Relaxed structures: Mg3Cd3Zn2O8

In Mg3Cd3Zn2O8, one Zn atom in 4 was replaced by Al, Ga or In. All runs used one cell of 32 atoms, in which the atoms and the lattice relaxed.

Mg3Cd3Zn2O8 (C2/m), relaxed in r2SCAN:
{"group": "C2/m", "cell": {"a": 20.401, "b": 3.097, "c": 5.51, "beta": 95.15}, "sites": [["Cd", "2c", 0, 0, 0.5], ["Cd", "4i", 0.1274, 0.5, 0.3817], ["Mg", "2b", 0, 0.5, 0], ["Mg", "4i", 0.1269, 0, 0.884], ["O", "4i", 0.0602, 0, 0.1625], ["O", "4i", 0.0672, 0.5, 0.7214], ["O", "4i", 0.1888, 0.5, 0.0563], ["O", "4i", 0.1932, 0, 0.5955], ["Zn", "4i", 0.2494, 0.5, 0.7593]]}

Mg3Cd3Zn2O8 (C2/m), relaxed in PBEsol:
{"group": "C2/m", "cell": {"a": 20.392, "b": 3.1, "c": 5.488, "beta": 95.03}, "sites": [["Cd", "2c", 0, 0, 0.5], ["Cd", "4i", 0.1271, 0.5, 0.3805], ["Mg", "2b", 0, 0.5, 0], ["Mg", "4i", 0.1275, 0, 0.8825], ["O", "4i", 0.0602, 0, 0.1619], ["O", "4i", 0.0673, 0.5, 0.7205], ["O", "4i", 0.1891, 0.5, 0.0551], ["O", "4i", 0.1936, 0, 0.592], ["Zn", "4i", 0.2498, 0, 0.243]]}

Mg3Cd3Zn2O8 (C2/m), relaxed in r2SCAN+rVV10:
{"group": "C2/m", "cell": {"a": 20.333, "b": 3.089, "c": 5.488, "beta": 95.01}, "sites": [["Cd", "2c", 0, 0, 0.5], ["Cd", "4i", 0.1273, 0.5, 0.3811], ["Mg", "2b", 0, 0.5, 0], ["Mg", "4i", 0.1271, 0, 0.8834], ["O", "4i", 0.0601, 0, 0.1619], ["O", "4i", 0.0672, 0.5, 0.7213], ["O", "4i", 0.1888, 0.5, 0.055], ["O", "4i", 0.1934, 0, 0.5936], ["Zn", "4i", 0.2498, 0.5, 0.7582]]}

Al substituting for Zn in Mg3Cd3Zn2O8 (C2/m), 1 in 4, relaxed in r2SCAN:
32
Lattice="0.0034 6.1552 0.0043 0.5204 -3.0811 -5.5379 -10.2421 -1.5444 0.0807" pbc="T T T"
O -5.778 -0.01 -5.276
O -5.839 -3.087 -5.125
Mg -2.033 -3.078 -5.014
Mg -2.11 -0.004 -4.916
O -8.543 -1.535 -4.574
O -8.544 1.515 -4.575
Zn -4.695 -1.565 -4.182
Zn -4.693 1.555 -4.181
O -1.04 -1.56 -4.042
O -1.045 1.553 -4.042
Cd -7.248 -0.007 -3.352
Cd -7.322 3.067 -3.356
O -3.734 -0.004 -3.221
O -3.922 3.076 -2.897
Cd -9.963 -1.54 -2.717
Cd -9.962 1.526 -2.705
Cd -2.373 -1.548 -2.143
Cd -2.376 1.545 -2.142
O -6.08 -1.636 -2.037
O -6.075 1.624 -2.032
O -8.677 -0.005 -1.475
O -8.729 3.073 -1.462
Zn -5.008 -0.007 -1.327
Al -5.046 3.073 -1.283
O -1.131 0.005 -0.919
O -1.129 3.074 -0.894
Mg -7.589 1.533 -0.571
Mg -7.591 4.609 -0.569
O -3.899 1.633 -0.313
O -3.899 4.523 -0.315
Mg -10.21 0.001 0.054
Mg -10.21 3.066 0.055

Al substituting for Zn in Mg3Cd3Zn2O8 (C2/m), 1 in 4, relaxed in PBEsol:
32
Lattice="0.0044 6.1677 0.0053 0.5053 -3.0882 -5.5068 -10.2381 -1.5492 0.0533" pbc="T T T"
O -5.791 -0.013 -5.268
O -5.842 -3.097 -5.124
Mg -2.082 -3.083 -4.962
Mg -2.136 -0.005 -4.876
O -8.554 -1.54 -4.571
O -8.554 1.515 -4.572
Zn -4.726 -1.567 -4.156
Zn -4.722 1.555 -4.154
O -1.053 -1.563 -4.012
O -1.058 1.555 -4.013
Cd -7.264 -0.009 -3.361
Cd -7.334 3.071 -3.363
O -3.743 -0.005 -3.205
O -3.896 3.081 -2.913
Cd -9.967 -1.545 -2.723
Cd -9.967 1.528 -2.713
O -6.066 -1.642 -2.073
Cd -2.369 -1.547 -2.124
Cd -2.372 1.544 -2.123
O -6.058 1.628 -2.066
O -8.673 -0.007 -1.496
O -8.727 3.079 -1.482
Zn -4.996 -0.009 -1.349
Al -5.024 3.078 -1.296
O -1.14 0.006 -0.906
O -1.131 3.081 -0.888
Mg -7.579 1.535 -0.596
Mg -7.579 4.618 -0.594
O -3.904 1.639 -0.322
O -3.905 4.523 -0.325
Mg -10.212 -0.001 0.033
Mg -10.213 3.072 0.035

Al substituting for Zn in Mg3Cd3Zn2O8 (C2/m), 1 in 4, relaxed in r2SCAN+rVV10:
32
Lattice="0.0028 6.1442 0.0036 0.5037 -3.0751 -5.5096 -10.2042 -1.5407 0.0526" pbc="T T T"
O -5.776 -0.008 -5.272
O -5.83 -3.081 -5.127
Mg -2.059 -3.072 -4.974
Mg -2.126 -0.004 -4.886
O -8.527 -1.53 -4.578
O -8.528 1.514 -4.579
Zn -4.702 -1.561 -4.16
Zn -4.7 1.552 -4.16
O -1.049 -1.556 -4.023
O -1.054 1.55 -4.024
Cd -7.234 -0.005 -3.362
Cd -7.311 3.064 -3.364
O -3.722 -0.003 -3.22
O -3.893 3.07 -2.914
Cd -9.935 -1.535 -2.729
Cd -9.934 1.524 -2.717
O -6.048 -1.633 -2.063
Cd -2.364 -1.542 -2.129
Cd -2.368 1.539 -2.129
O -6.044 1.625 -2.058
O -8.645 -0.004 -1.493
O -8.698 3.069 -1.48
Zn -4.989 -0.005 -1.336
Al -5.021 3.069 -1.293
O -1.132 0.005 -0.909
O -1.128 3.069 -0.889
Mg -7.561 1.532 -0.593
Mg -7.563 4.603 -0.592
O -3.889 1.632 -0.323
O -3.889 4.51 -0.326
Mg -10.178 0.002 0.03
Mg -10.179 3.062 0.031

Al substituting for Zn in Mg3Cd3Zn2O8 (C2/m), 1 in 4, relaxed in HSE06:
32
Lattice="0.0001 6.1639 -0.0001 0.5296 -3.0819 -5.5279 -10.2555 -1.5411 0.0942" pbc="T T T"
O -5.779 0 -5.254
O -5.843 -3.082 -5.107
Mg -2.007 -3.08 -5.003
Mg -2.101 0 -4.909
O -8.553 1.528 -4.553
O -8.549 -1.527 -4.549
Zn -4.688 -1.561 -4.173
Zn -4.687 1.56 -4.174
O -1.037 -1.558 -4.023
O -1.042 1.559 -4.024
Cd -7.261 0.001 -3.343
Cd -7.323 3.08 -3.349
O -3.733 -0.001 -3.191
O -3.931 3.082 -2.879
Cd -9.972 -1.537 -2.701
Cd -9.972 1.536 -2.69
Cd -2.381 -1.552 -2.133
Cd -2.385 1.552 -2.134
O -6.091 -1.636 -2.026
O -6.09 1.635 -2.025
O -8.692 -0.001 -1.472
O -8.746 3.082 -1.461
Zn -5.019 -0.001 -1.317
Al -5.058 3.082 -1.279
O -1.133 0.004 -0.926
O -1.13 3.078 -0.901
Mg -7.601 1.542 -0.566
Mg -7.605 4.621 -0.566
O -3.902 1.636 -0.307
O -3.902 4.527 -0.309
Mg -10.221 0.007 0.062
Mg -10.222 3.075 0.061

Ga substituting for Zn in Mg3Cd3Zn2O8 (C2/m), 1 in 4, relaxed in r2SCAN:
32
Lattice="0.0049 6.1939 0.0063 0.4935 -3.1021 -5.5284 -10.2519 -1.5566 0.0308" pbc="T T T"
O -5.847 -0.016 -5.267
O -5.887 -3.113 -5.173
Mg -2.087 -3.101 -4.948
Mg -2.143 -0.003 -4.886
O -8.595 -1.555 -4.614
O -8.592 1.525 -4.611
Zn -4.734 -1.562 -4.188
Zn -4.73 1.551 -4.187
O -1.045 -1.565 -4.018
O -1.044 1.555 -4.014
Cd -7.307 -0.011 -3.398
Cd -7.354 3.083 -3.401
O -3.707 -0.003 -3.262
O -3.836 3.095 -3.041
Cd -9.988 -1.556 -2.748
Cd -9.989 1.535 -2.738
O -6.087 -1.614 -2.128
Cd -2.387 -1.544 -2.124
Cd -2.387 1.54 -2.122
O -6.082 1.592 -2.124
O -8.712 -0.009 -1.514
O -8.738 3.089 -1.504
Zn -5.021 -0.011 -1.328
Ga -5.029 3.086 -1.327
O -1.142 0.004 -0.902
O -1.145 3.096 -0.894
Mg -7.608 1.534 -0.614
Mg -7.608 4.64 -0.61
O -3.876 1.608 -0.313
O -3.872 4.601 -0.309
Mg -10.238 -0.003 0.016
Mg -10.233 3.084 0.019

Ga substituting for Zn in Mg3Cd3Zn2O8 (C2/m), 1 in 4, relaxed in PBEsol:
32
Lattice="0.0036 6.2092 0.0047 0.4745 -3.1085 -5.4919 -10.2442 -1.5582 -0.0049" pbc="T T T"
O -5.867 -0.011 -5.262
O -5.893 -3.116 -5.18
Mg -2.148 -3.108 -4.874
Mg -2.172 -0.003 -4.844
O -8.607 -1.555 -4.616
O -8.605 1.533 -4.615
Zn -4.77 -1.564 -4.156
Zn -4.768 1.555 -4.154
O -1.061 -1.565 -3.984
O -1.061 1.555 -3.981
Cd -7.33 -0.007 -3.414
Cd -7.369 3.095 -3.418
O -3.726 -0.003 -3.233
O -3.792 3.102 -3.084
Cd -9.993 -1.557 -2.759
Cd -9.995 1.542 -2.753
O -6.062 -1.619 -2.18
O -6.058 1.606 -2.176
Cd -2.384 -1.542 -2.101
Cd -2.385 1.539 -2.099
O -8.704 -0.006 -1.542
O -8.733 3.101 -1.533
Zn -5.004 -0.007 -1.359
Ga -5.007 3.099 -1.338
O -1.154 0.003 -0.883
O -1.147 3.103 -0.888
Mg -7.594 1.541 -0.649
Mg -7.593 4.655 -0.646
O -3.885 1.62 -0.324
O -3.883 4.595 -0.323
Mg -10.238 -0.002 -0.013
Mg -10.234 3.095 -0.012

Ga substituting for Zn in Mg3Cd3Zn2O8 (C2/m), 1 in 4, relaxed in r2SCAN+rVV10:
32
Lattice="0.0042 6.1824 0.0054 0.4762 -3.0957 -5.4989 -10.2126 -1.5526 0.0017" pbc="T T T"
O -5.845 -0.015 -5.266
O -5.879 -3.106 -5.179
Mg -2.12 -3.093 -4.897
Mg -2.156 -0.003 -4.858
O -8.578 -1.55 -4.618
O -8.575 1.525 -4.616
Zn -4.743 -1.557 -4.163
Zn -4.74 1.549 -4.161
O -1.054 -1.559 -3.995
O -1.054 1.55 -3.993
Cd -7.295 -0.009 -3.407
Cd -7.342 3.08 -3.411
O -3.703 -0.003 -3.249
O -3.795 3.089 -3.073
Cd -9.96 -1.551 -2.759
Cd -9.961 1.534 -2.751
O -6.049 -1.613 -2.161
O -6.045 1.596 -2.157
Cd -2.379 -1.537 -2.11
Cd -2.38 1.534 -2.108
O -8.679 -0.008 -1.532
O -8.705 3.085 -1.522
Zn -4.997 -0.009 -1.342
Ga -5.002 3.083 -1.332
O -1.146 0.003 -0.888
O -1.143 3.09 -0.888
Mg -7.578 1.533 -0.638
Mg -7.577 4.634 -0.634
O -3.867 1.608 -0.322
O -3.865 4.58 -0.321
Mg -10.204 -0.003 -0.008
Mg -10.2 3.081 -0.007

Ga substituting for Zn in Mg3Cd3Zn2O8 (C2/m), 1 in 4, relaxed in HSE06:
32
Lattice="0.0023 6.1958 0.0028 0.5096 -3.1002 -5.5254 -10.2738 -1.5528 0.0571" pbc="T T T"
O -5.843 -0.01 -5.241
O -5.887 -3.107 -5.142
Mg -2.045 -3.099 -4.964
Mg -2.127 0 -4.884
O -8.597 -1.546 -4.583
O -8.596 1.533 -4.583
Zn -4.718 -1.559 -4.183
Zn -4.716 1.558 -4.183
O -1.039 -1.565 -4.009
O -1.039 1.562 -4.007
Cd -7.319 -0.005 -3.38
Cd -7.36 3.09 -3.385
O -3.707 0 -3.235
O -3.872 3.099 -2.987
Cd -10.001 -1.552 -2.726
Cd -10.003 1.542 -2.714
O -6.115 -1.61 -2.1
Cd -2.388 -1.549 -2.122
Cd -2.389 1.548 -2.122
O -6.112 1.596 -2.098
O -8.729 -0.005 -1.5
O -8.757 3.093 -1.491
Zn -5.036 -0.007 -1.313
Ga -5.05 3.091 -1.317
O -1.138 0.003 -0.916
O -1.144 3.096 -0.899
Mg -7.628 1.538 -0.597
Mg -7.63 4.646 -0.595
O -3.882 1.606 -0.304
O -3.878 4.602 -0.302
Mg -10.254 0.003 0.035
Mg -10.249 3.088 0.036

In substituting for Zn in Mg3Cd3Zn2O8 (C2/m), 1 in 4, relaxed in r2SCAN:
32
Lattice="0.0032 6.2547 0.0038 0.4808 -3.1304 -5.545 -10.3118 -1.5689 0.0009" pbc="T T T"
O -5.954 -3.14 -5.221
O -5.971 -0.012 -5.248
Mg -2.148 -3.13 -4.903
Mg -2.131 -0.002 -4.87
O -8.68 -1.571 -4.659
O -8.675 1.553 -4.653
Zn -4.774 -1.561 -4.206
Zn -4.772 1.557 -4.204
O -1.032 -1.571 -4.01
O -1.03 1.564 -4.007
Cd -7.431 3.119 -3.455
Cd -7.421 -0.005 -3.446
O -3.703 -0.001 -3.312
O -3.725 3.126 -3.242
Cd -10.048 -1.57 -2.77
Cd -10.065 1.557 -2.766
O -6.177 -1.539 -2.241
O -6.172 1.528 -2.237
Cd -2.381 -1.535 -2.123
Cd -2.379 1.533 -2.122
O -8.804 -0.004 -1.531
O -8.791 3.122 -1.538
In -4.999 3.124 -1.368
Zn -5.077 -0.005 -1.324
O -1.148 0 -0.886
O -1.167 3.129 -0.894
Mg -7.689 1.543 -0.641
Mg -7.687 4.7 -0.637
O -3.847 1.55 -0.29
O -3.848 4.706 -0.291
Mg -0.004 1.565 -0.003
Mg -10.307 3.121 0

In substituting for Zn in Mg3Cd3Zn2O8 (C2/m), 1 in 4, relaxed in PBEsol:
32
Lattice="0.0034 6.2605 0.0041 0.4714 -3.1336 -5.5165 -10.3087 -1.5707 -0.0163" pbc="T T T"
O -5.95 -3.143 -5.216
O -5.979 -0.013 -5.234
Mg -2.173 -3.134 -4.866
Mg -2.152 -0.002 -4.838
O -8.685 -1.574 -4.652
O -8.681 1.554 -4.646
Zn -4.802 -1.567 -4.182
Zn -4.8 1.561 -4.179
O -1.041 -1.571 -3.983
O -1.039 1.563 -3.98
Cd -7.442 -3.139 -3.462
Cd -7.437 -0.006 -3.446
O -3.733 -0.002 -3.261
O -3.72 3.128 -3.234
Cd -10.051 -1.573 -2.771
Cd -10.066 1.559 -2.768
O -6.165 -1.541 -2.268
O -6.161 1.53 -2.264
Cd -2.378 -1.537 -2.107
Cd -2.376 1.535 -2.105
O -8.785 3.125 -1.551
O -8.799 -0.004 -1.544
Zn -5.045 -0.005 -1.361
In -4.992 3.126 -1.372
O -1.151 0 -0.879
O -1.168 3.132 -0.889
Mg -7.673 1.543 -0.66
Mg -7.672 4.706 -0.656
O -3.849 1.556 -0.285
O -3.85 4.706 -0.285
Mg -0.006 1.566 -0.001
Mg -10.305 3.123 -0.017

In substituting for Zn in Mg3Cd3Zn2O8 (C2/m), 1 in 4, relaxed in r2SCAN+rVV10:
32
Lattice="0.0031 6.2381 0.0038 0.4707 -3.1221 -5.5217 -10.2767 -1.5646 -0.015" pbc="T T T"
O -5.939 -3.131 -5.22
O -5.962 -0.012 -5.241
Mg -2.157 -3.122 -4.877
Mg -2.137 -0.002 -4.849
O -8.658 -1.568 -4.657
O -8.654 1.549 -4.65
Zn -4.777 -1.56 -4.189
Zn -4.775 1.555 -4.187
O -1.036 -1.565 -3.993
O -1.034 1.558 -3.991
Cd -7.413 3.111 -3.457
Cd -7.407 -0.005 -3.446
O -3.71 -0.001 -3.283
O -3.71 3.118 -3.238
Cd -10.019 -1.566 -2.773
Cd -10.035 1.553 -2.77
O -6.151 -1.537 -2.257
O -6.146 1.526 -2.253
Cd -2.373 -1.531 -2.113
Cd -2.372 1.529 -2.112
O -8.773 -0.004 -1.54
O -8.76 3.114 -1.546
In -4.979 3.115 -1.369
Zn -5.044 -0.005 -1.345
O -1.146 0 -0.88
O -1.164 3.12 -0.889
Mg -7.658 1.538 -0.654
Mg -7.657 4.688 -0.65
O -3.834 1.549 -0.287
O -3.836 4.691 -0.287
Mg -0.005 1.561 -0.002
Mg -10.273 3.113 -0.016

In substituting for Zn in Mg3Cd3Zn2O8 (C2/m), 1 in 4, relaxed in HSE06:
32
Lattice="0.0005 6.2621 0.0005 0.4851 -3.1315 -5.5336 -10.325 -1.5663 0.0059" pbc="T T T"
O -5.96 -3.134 -5.205
O -5.973 -0.003 -5.234
Mg -2.136 -3.132 -4.895
Mg -2.127 0 -4.859
O -8.687 -1.565 -4.641
O -8.684 1.562 -4.637
Zn -4.77 -1.561 -4.194
Zn -4.77 1.562 -4.194
O -1.034 -1.57 -3.995
O -1.034 1.57 -3.993
Cd -7.442 3.128 -3.454
Cd -7.429 0 -3.44
O -3.702 0.001 -3.292
O -3.737 3.132 -3.216
Cd -10.06 -1.567 -2.761
Cd -10.077 1.565 -2.758
O -6.183 -1.543 -2.238
O -6.182 1.541 -2.236
Cd -2.381 -1.538 -2.115
Cd -2.381 1.538 -2.115
O -8.814 -0.001 -1.534
O -8.803 3.13 -1.542
In -5.016 3.131 -1.361
Zn -5.09 -0.001 -1.322
O -1.152 -0.001 -0.891
O -1.169 3.132 -0.898
Mg -7.704 1.55 -0.642
Mg -7.704 4.71 -0.64
O -3.857 1.557 -0.296
O -3.857 4.706 -0.296
Mg -0.004 1.567 -0.005
Mg -10.321 3.129 0.001
